Crystal record: Tl4PtNiH4 (P4/mmm)

Tl4PtNiH4 was modelled from K4PtNiH4 (P4/mmm; itself made from Na4PtPdH4 by substitution) by replacing K by Tl.

How was it computed?
PBEsol: plane-wave DFT (VASP), gave the structure
MACE-MPA-0: machine-learned potential, relaxed for itself

Computing times, on virtual CPUs of a shared server
Method | k-points | One run
PBEsol (VASP) | 9×9×3 | 3 min on 1 CPU
revTPSS (VASP) | 9×9×3 | 5.2 min on 4 CPUs
MACE-MPA-0 | n/a | under 1 s on 1 CPU
One run is the wall time to compute the 10-atom cell from scratch, at fixed geometry with those k-points, plus any analysis of its bands, orbitals and charges, which differs between methods.

A machine-learned potential finds that this structure, once disturbed, distorts and gains at least 65 meV per atom. The density of states is a broadened average over interpolated bands, and can be 20% or more from the value at the Fermi level itself. The properties listed below are for a state with no moment on Ni.

Where are the atoms?
The crystal is tetragonal (P4/mmm). Its primitive cell in POSCAR format:
Tl4PtNiH4
1.0
2.5066 0 2.5066
2.5066 0 -2.5066
0 12.5646 0
H Tl Ni Pt
4 4 1 1
Direct
0.5 0.5 0.3684
0 0 0.8781
0 0 0.1219
0.5 0.5 0.6316
0.5 0.5 0.1298
0 0 0.6416
0 0 0.3584
0.5 0.5 0.8702
0 0 0
0.5 0.5 0.5

What does the calculation predict?
Method | Formation energy (eV/atom) | Volume per atom (Å³) | Density of states at E_F (states/eV per atom)
PBEsol | 0.165 | 15.79 | 0.23
MACE-MPA-0 | 0.115 | 17.78 | n/a

It has no band gap in PBEsol.

What is known of its stability?
At 0 K, MACE-MPA-0 finds it unstable, with imaginary vibration at the zone centre (down to 40i cm⁻¹). In PBEsol it is unstable against its elements.